Crystal record: VTa2NbC4 (Cmmm)

The starting structure is that of TaC (Fm-3m), with 1/4 of the Ta replaced by V and 1/4 of the Ta replaced by Nb in one ordered arrangement.

Structure relaxed by r2SCAN in our DFT code. Relaxed separately: the hybrid HSE06 (our DFT code), PBEsol (our DFT code) and the machine-learned potential PET-MAD-S 1.6.

Computing times, on virtual CPUs of a shared AMD EPYC server
Method | k-points | One run
r2SCAN (our DFT code) | 8×8×12 | 43 s on 1 CPU
r2SCAN (VASP) | 8×8×12 | not given
PBEsol (our DFT code) | 8×8×12 | 36 s on 1 CPU
r2SCAN+SOC (our DFT code) | 8×8×12 | 61 s on 2 CPUs
HSE06 (our DFT code) | 7×7×10 | 60 s on 4 CPUs
HSE12s (our DFT code) | 7×7×10 | 55 s on 4 CPUs
PET-MAD-S 1.6 | n/a | under 1 s on 1 CPU
One run is the wall time to compute the 8-atom cell from scratch, at fixed geometry with those k-points, plus any analysis of its bands, orbitals and charges, which differs between methods.

The formation energy's elemental references include diamond-cubic C. HSE06 tends to make a metal's bands too wide and its moments too large, so a GGA is often nearer to measurement. The density of states is a broadened average over interpolated bands, and can be 20% or more from the value at the Fermi level itself.

The crystal is orthorhombic (Cmmm). Its primitive cell in POSCAR format:
VTa2NbC4
1.0
3.1059 -4.4026 0
3.1059 4.4026 0
0 0 3.1192
C V Nb Ta
4 1 1 2
Direct
0.7542 0.2458 0
0.2413 0.2413 0.5
0.7587 0.7587 0.5
0.2458 0.7542 0
0 0 0
0.5 0.5 0
0.5 0 0.5
0 0.5 0.5

At 0 K, PBEsol finds an imaginary vibration in a supercell of 128 atoms, which may only come from too few k-points.

Property | Method and value
Formation energy (eV/atom) | r2SCAN gives −0.670, HSE06 gives −0.652, PBEsol gives −0.608, PET-MAD-S 1.6 gives −0.681
Volume per atom (Å³) | r2SCAN gives 10.66, HSE06 gives 10.50, PBEsol gives 10.47, PET-MAD-S 1.6 gives 10.65
Bulk modulus (GPa) | PBEsol gives 329, PET-MAD-S 1.6 gives 246
Density of states at E_F (states/eV per atom) | r2SCAN gives 0.38, HSE06 gives 0.31, PBEsol gives 0.39
Shear modulus (GPa) | PBEsol gives 224, PET-MAD-S 1.6 gives 154
Debye temperature from elasticity (K) | PBEsol gives 681, PET-MAD-S 1.6 gives 567

It has no band gap in r2SCAN, and the states at the Fermi level are mainly V d and Ta d. It has none in HSE06 or HSE12s either.